Relaxed structures: ZrMo2B4

Films of ZrMo2B4 were cut with (010) or (100) faces. Each has the bulk's composition, and bare surfaces. Indices refer to the conventional cell of the ordered crystal (Immm). The in-plane lattice was held at the bulk's, and all atoms relaxed.

ZrMo2B4 (Immm), relaxed in PBEsol:
{"group": "Immm", "cell": {"a": 3.119, "b": 3.265, "c": 13.867}, "sites": [["B", "4i", 0, 0, 0.4311], ["B", "4j", 0, 0.5, 0.137], ["Mo", "4j", 0, 0.5, 0.312], ["Zr", "2a", 0, 0, 0]]}

ZrMo2B4 (Immm), relaxed in r2SCAN+D3(BJ)-ATM:
{"group": "Immm", "cell": {"a": 3.124, "b": 3.283, "c": 13.903}, "sites": [["B", "4i", 0, 0, 0.4309], ["B", "4j", 0, 0.5, 0.1367], ["Mo", "4j", 0, 0.5, 0.3119], ["Zr", "2a", 0, 0, 0]]}

The (010) surface of ZrMo2B4 (Immm), 8.2 Å film, relaxed in r2SCAN:
35
Lattice="13.931 0 0 0 3.1306 0 0 0 19.5284" pbc="T T F"
Zr 6.966 1.564 6.402
B 0.969 1.564 6.484
B 12.962 1.564 6.484
B 1.865 3.129 6.561
B 12.066 3.129 6.561
Mo 4.255 3.129 6.71
Mo 9.676 3.129 6.71
B 5.079 1.564 8.078
B 8.852 1.564 8.078
Zr 0 3.129 8.095
B 6.034 3.129 8.062
B 7.897 3.129 8.062
Mo 2.616 1.564 8.151
Mo 11.315 1.564 8.151
B 0.927 1.564 9.764
Zr 6.966 1.564 9.764
B 13.004 1.564 9.764
B 1.878 3.129 9.764
Mo 4.39 3.129 9.764
Mo 9.541 3.129 9.764
B 12.053 3.129 9.764
Mo 2.616 1.564 11.377
Mo 11.315 1.564 11.377
Zr 0 3.129 11.434
B 5.079 1.564 11.45
B 8.852 1.564 11.45
B 6.034 3.129 11.466
B 7.897 3.129 11.466
Mo 4.255 3.129 12.818
Mo 9.676 3.129 12.818
B 0.969 1.564 13.044
B 12.962 1.564 13.044
B 1.865 3.129 12.968
B 12.066 3.129 12.968
Zr 6.966 1.564 13.127

The (010) surface of ZrMo2B4 (Immm), 8.2 Å film, relaxed in PBEsol:
35
Lattice="13.8663 0 0 0 3.1188 0 0 0 19.5284" pbc="T T F"
Zr 6.933 1.558 6.434
B 0.962 1.558 6.512
B 12.905 1.558 6.512
B 1.861 3.117 6.594
B 12.005 3.117 6.594
Mo 4.241 3.117 6.727
Mo 9.625 3.117 6.727
B 5.052 1.558 8.092
B 8.814 1.558 8.092
Zr 0 3.117 8.109
B 6.008 3.117 8.077
B 7.858 3.117 8.077
Mo 2.601 1.558 8.166
Mo 11.265 1.558 8.166
B 0.922 1.558 9.764
Zr 6.933 1.558 9.764
B 12.945 1.558 9.764
B 1.873 3.117 9.764
Mo 4.37 3.117 9.764
Mo 9.497 3.117 9.764
B 11.993 3.117 9.764
Mo 2.601 1.558 11.362
B 5.052 1.558 11.437
B 8.814 1.558 11.437
Mo 11.265 1.558 11.362
Zr 0 3.117 11.419
B 6.008 3.117 11.451
B 7.858 3.117 11.451
Mo 4.241 3.117 12.801
Mo 9.625 3.117 12.801
B 1.861 3.117 12.935
B 12.005 3.117 12.935
B 0.962 1.558 13.017
B 12.905 1.558 13.017
Zr 6.933 1.558 13.095

The (010) surface of ZrMo2B4 (Immm), 8.2 Å film, relaxed in r2SCAN+D3(BJ)-ATM:
35
Lattice="13.903 0 0 0 3.1243 0 0 0 19.5284" pbc="T T F"
Zr 6.952 1.561 6.405
B 0.968 1.561 6.488
B 12.935 1.561 6.488
B 1.863 3.123 6.566
B 12.04 3.123 6.566
Mo 4.248 3.123 6.713
Mo 9.655 3.123 6.713
B 5.068 1.561 8.082
B 8.835 1.561 8.082
Zr 0 3.123 8.098
B 6.022 3.123 8.066
B 7.881 3.123 8.066
Mo 2.611 1.561 8.158
Mo 11.292 1.561 8.158
B 0.924 1.561 9.764
Zr 6.952 1.561 9.764
B 12.979 1.561 9.764
B 1.874 3.123 9.764
Mo 4.381 3.123 9.764
Mo 9.522 3.123 9.764
B 12.029 3.123 9.764
Mo 2.611 1.561 11.371
B 5.068 1.561 11.446
B 8.835 1.561 11.446
Mo 11.292 1.561 11.371
Zr 0 3.123 11.431
B 6.022 3.123 11.463
B 7.881 3.123 11.463
Mo 4.248 3.123 12.816
Mo 9.655 3.123 12.816
B 0.968 1.561 13.04
B 12.935 1.561 13.04
B 1.863 3.123 12.962
B 12.04 3.123 12.962
Zr 6.952 1.561 13.124

The (100) surface of ZrMo2B4 (Immm), 7.8 Å film, relaxed in r2SCAN:
35
Lattice="3.2905 0 0 0 13.931 0 0 0 19.238" pbc="T T F"
Zr 1.644 6.966 6.376
B 1.644 1.092 6.478
B 1.644 12.839 6.478
Mo 3.289 2.607 6.629
B 3.289 5.012 6.583
B 3.289 8.919 6.583
Mo 3.289 11.324 6.629
Zr 3.289 0 7.944
B 3.289 6.046 8.006
B 3.289 7.885 8.006
B 1.644 1.948 8.069
Mo 1.644 4.379 8.073
Mo 1.644 9.552 8.073
B 1.644 11.983 8.069
B 1.644 0.952 9.619
Mo 3.289 2.638 9.619
B 3.289 5.099 9.619
Zr 1.644 6.966 9.619
B 3.289 8.832 9.619
Mo 3.289 11.293 9.619
B 1.644 12.979 9.619
B 1.644 1.948 11.169
Mo 1.644 4.379 11.165
B 3.289 6.046 11.232
B 3.289 7.885 11.232
Mo 1.644 9.552 11.165
B 1.644 11.983 11.169
Zr 3.289 0 11.294
Mo 3.289 2.607 12.609
Mo 3.289 11.324 12.609
B 3.289 5.012 12.655
B 3.289 8.919 12.655
B 1.644 1.092 12.76
B 1.644 12.839 12.76
Zr 1.644 6.966 12.862

The (100) surface of ZrMo2B4 (Immm), 7.8 Å film, relaxed in PBEsol:
35
Lattice="3.2652 0 0 0 13.8663 0 0 0 19.238" pbc="T T F"
Zr 1.631 6.933 6.4
B 1.631 1.021 6.494
B 1.631 12.845 6.494
Mo 3.264 2.582 6.637
B 3.264 4.982 6.598
B 3.264 8.885 6.598
Mo 3.264 11.284 6.637
Zr 3.264 0 7.977
B 3.264 6.016 8.015
B 3.264 7.851 8.015
B 1.631 1.932 8.063
Mo 1.631 4.346 8.078
Mo 1.631 9.52 8.078
B 1.631 11.934 8.063
B 1.631 0.948 9.619
Mo 3.264 2.622 9.619
B 3.264 5.073 9.619
Zr 1.631 6.933 9.619
B 3.264 8.793 9.619
Mo 3.264 11.245 9.619
B 1.631 12.918 9.619
B 1.631 1.932 11.175
Mo 1.631 4.346 11.16
B 3.264 6.016 11.223
B 3.264 7.851 11.223
Mo 1.631 9.52 11.16
B 1.631 11.934 11.175
Zr 3.264 0 11.261
Mo 3.264 2.582 12.601
B 3.264 4.982 12.64
B 3.264 8.885 12.64
Mo 3.264 11.284 12.601
B 1.631 1.021 12.744
B 1.631 12.845 12.744
Zr 1.631 6.933 12.838

The (100) surface of ZrMo2B4 (Immm), 7.8 Å film, relaxed in r2SCAN+D3(BJ)-ATM:
35
Lattice="3.2827 0 0 0 13.903 0 0 0 19.238" pbc="T T F"
Zr 1.64 6.952 6.38
B 1.64 1.072 6.481
B 1.64 12.831 6.481
Mo 3.281 2.598 6.632
B 3.281 5 6.586
B 3.281 8.903 6.586
Mo 3.281 11.305 6.632
Zr 3.281 0 7.953
B 3.281 6.033 8.009
B 3.281 7.87 8.009
B 1.64 1.941 8.068
Mo 1.64 4.367 8.076
Mo 1.64 9.536 8.076
B 1.64 11.962 8.068
B 1.64 0.95 9.619
Mo 3.281 2.63 9.619
B 3.281 5.089 9.619
Zr 1.64 6.952 9.619
B 3.281 8.814 9.619
Mo 3.281 11.273 9.619
B 1.64 12.953 9.619
B 1.64 1.941 11.17
Mo 1.64 4.367 11.162
B 3.281 6.033 11.229
B 3.281 7.87 11.229
Mo 1.64 9.536 11.162
B 1.64 11.962 11.17
Zr 3.281 0 11.285
Mo 3.281 2.598 12.607
Mo 3.281 11.305 12.607
B 3.281 5 12.652
B 3.281 8.903 12.652
B 1.64 1.072 12.757
B 1.64 12.831 12.757
Zr 1.64 6.952 12.858
